Relaxed structures: PbGeSSe

Biaxial strain was applied to PbGeSSe in the (001) plane. Positive strain is tensile. Indices refer to the conventional cell of the ordered crystal (Pm). The atoms and the rest of the lattice relaxed, so that the only stress is the imposed one.

PbGeSSe (Pm), relaxed in rev-vdW-DF2 (VASP):
{"group": "Pm", "cell": {"a": 4.384, "b": 4.04, "c": 11.358, "beta": 90.0}, "sites": [["Ge", "1a", 0.657, 0, 0.8712], ["Ge", "1b", 0.1169, 0.5, 0.639], ["Pb", "1a", 0.8935, 0, 0.3861], ["Pb", "1b", 0.4253, 0.5, 0.1161], ["S", "1b", 0.0065, 0.5, 0.8474], ["S", "1b", 0.4478, 0.5, 0.3574], ["Se", "1a", 0.5033, 0, 0.6495], ["Se", "1a", 0.9496, 0, 0.1333]]}

PbGeSSe (Pm), -2.4% biaxial strain in the (001) plane, relaxed in rev-vdW-DF2 (VASP):
{"group": "Pm", "cell": {"a": 4.278, "b": 3.944, "c": 11.486, "beta": 90.2}, "sites": [["Ge", "1a", 0.652, 0, 0.871], ["Ge", "1b", 0.1109, 0.5, 0.64], ["Pb", "1a", 0.9046, 0, 0.3883], ["Pb", "1b", 0.4252, 0.5, 0.1123], ["S", "1b", 0.0154, 0.5, 0.848], ["S", "1b", 0.4395, 0.5, 0.3537], ["Se", "1a", 0.5117, 0, 0.6497], ["Se", "1a", 0.9408, 0, 0.1371]]}

PbGeSSe (Pm), -1.2% biaxial strain in the (001) plane, relaxed in rev-vdW-DF2 (VASP):
{"group": "Pm", "cell": {"a": 4.331, "b": 3.992, "c": 11.421, "beta": 90.07}, "sites": [["Ge", "1a", 0.6549, 0, 0.8711], ["Ge", "1b", 0.1146, 0.5, 0.6395], ["Pb", "1a", 0.899, 0, 0.3868], ["Pb", "1b", 0.4253, 0.5, 0.1147], ["S", "1b", 0.0114, 0.5, 0.8477], ["S", "1b", 0.4424, 0.5, 0.3558], ["Se", "1a", 0.5081, 0, 0.6495], ["Se", "1a", 0.9444, 0, 0.1348]]}

PbGeSSe (Pm), +1.2% biaxial strain in the (001) plane, relaxed in rev-vdW-DF2 (VASP):
{"group": "Pm", "cell": {"a": 4.436, "b": 4.089, "c": 11.292, "beta": 90.06}, "sites": [["Ge", "1a", 0.6583, 0, 0.1286], ["Ge", "1b", 0.1183, 0.5, 0.3615], ["Pb", "1a", 0.8894, 0, 0.6142], ["Pb", "1b", 0.4246, 0.5, 0.8832], ["S", "1b", 0.0008, 0.5, 0.1529], ["S", "1b", 0.4547, 0.5, 0.6416], ["Se", "1a", 0.4977, 0, 0.3503], ["Se", "1a", 0.9563, 0, 0.8677]]}

PbGeSSe (Pm), +2.4% biaxial strain in the (001) plane, relaxed in rev-vdW-DF2 (VASP):
{"group": "Pm", "cell": {"a": 4.489, "b": 4.137, "c": 11.225, "beta": 90.12}, "sites": [["Ge", "1a", 0.6614, 0, 0.1281], ["Ge", "1b", 0.1215, 0.5, 0.362], ["Pb", "1a", 0.8837, 0, 0.6142], ["Pb", "1b", 0.4214, 0.5, 0.8832], ["S", "1b", 0.4605, 0.5, 0.6409], ["S", "1b", 0.9962, 0.5, 0.1532], ["Se", "1a", 0.4932, 0, 0.35], ["Se", "1a", 0.962, 0, 0.8685]]}

PbGeSSe (Pm), +2.4% biaxial strain in the (001) plane, other dimensions held, relaxed in rev-vdW-DF2 (VASP):
{"group": "Pm", "cell": {"a": 4.489, "b": 4.137, "c": 11.359, "beta": 90.0}, "sites": [["Ge", "1a", 0.3356, 0, 0.13], ["Ge", "1b", 0.8757, 0.5, 0.3604], ["Pb", "1a", 0.1188, 0, 0.6158], ["Pb", "1b", 0.5819, 0.5, 0.8815], ["S", "1b", 0.5432, 0.5, 0.6416], ["S", "1b", 0.9992, 0.5, 0.1537], ["Se", "1a", 0.0432, 0, 0.8676], ["Se", "1a", 0.5024, 0, 0.3495]]}
